Crystal record: NbWAsP (Imm2)

The starting structure is that of NbAs (I4_1md), with 1/2 of the As replaced by P and 1/2 of the Nb replaced by W in one ordered arrangement.

How was it computed?
Our DFT code relaxed the cell in r2SCAN, with our DFT code's soft PAW datasets, plane waves to 500 eV, Gaussian smearing of 0.1 eV. A copy was also relaxed with the hybrid HSE06 (our DFT code).

Computing times, on virtual CPUs of a shared Intel Xeon server
Method | k-points | One run
r2SCAN (our DFT code) | 12×12×12 | 2.4 min on 1 CPU
r2SCAN+D3(BJ)-ATM (our DFT code) | 12×12×12 | 88 s on 1 CPU
TM (VASP) | 12×12×12 | not given
HSE06 (our DFT code) | 10×10×10 | 77 s on 6 CPUs
PBEsol+DMFT (w2dynamics) | 12×12×12 | not given
One run is the wall time to compute the 4-atom cell from scratch, at fixed geometry with those k-points, plus any analysis of its bands, orbitals and charges, which differs between methods. DMFT's k-points and times are for primitive cells, which can have fewer atoms, and one run covers its bands and all the iterations of its loop.

The formation energy's elemental references include orthorhombic P. The plasma energy is the unscreened one, from the bands' slopes on the Fermi surface, which was sampled on a fine grid of its own, and not on the k-mesh. It is not the plasmon's energy, which is shifted by transitions between bands. Among metals that have been measured, Drude fits to optical data mostly come within 10% of such values for simple and noble metals. They are up to about 40% lower for transition metals and their compounds, and lower still for strongly correlated ones. The mean over directions is a root mean square. Spin-orbit coupling can matter with W: in tests on metals with 5d elements, it lowered the plasma energy by 5% typically and 17% at most. The resistivity is only the part that phonons cause in a perfect, ordered crystal, by the Boltzmann equation with harmonic phonons and no thermal expansion. In tests, half of 74 compounds measured 1.1 to 2 times r2SCAN's value, or 1.2 to 2.1 times PBEsol's, in part from their defects. A quarter measured more, carbides often several times as much, and a few about a third less than was computed. Spin-orbit coupling is left out, and can matter with W: in tests with Ta, W, Re, Ir and Pt, leaving it out put the resistivity 4 to 36% low. The mean over directions is the inverse of the mean conductivity, and is near a polycrystal's value. HSE06 tends to make a metal's bands too wide and its moments too large, so a GGA is often nearer to measurement.

Where are the atoms?
data_NbWAsP
_symmetry_space_group_name_H-M 'Imm2'
_symmetry_Int_Tables_number 44
_cell_length_a 3.323
_cell_length_b 3.369
_cell_length_c 11.428
_cell_angle_alpha 90
_cell_angle_beta 90
_cell_angle_gamma 90
loop_
_atom_site_label
_atom_site_fract_x
_atom_site_fract_y
_atom_site_fract_z
P1 0 0 0.9153
As1 0.5 0 0.1697
Nb1 0 0 0.4928
W1 0 0.5 0.2562

What is known of its stability?
At 0 K, r2SCAN finds no imaginary vibration in a supercell of 256 atoms.

What does the calculation predict?
Property | Method and value
Formation energy (eV/atom) | r2SCAN gives −0.562, HSE06 gives −0.613
Volume per atom (Å³) | r2SCAN gives 15.99, HSE06 gives 15.72
Resistivity from phonons at 300 K (mean over directions), in μΩ cm | r2SCAN gives 20.2
Drude plasma energy (mean over directions), in eV | r2SCAN gives 4.24

It has no band gap in r2SCAN, and the states at the Fermi level are mainly W d and Nb d. It has none in HSE06 either. Dynamical mean-field theory (PBEsol+DMFT in w2dynamics; U = 3 eV and J = 0.48 eV on Nb d; a static U of 2 eV on As p and 2 eV on P p) describes the paramagnet at 600 K. Such results depend on U and J, and some true Mott insulators stay metals. The paramagnet is a Fermi liquid. It has a mass enhancement of 1.0 and no large unscreened d moment.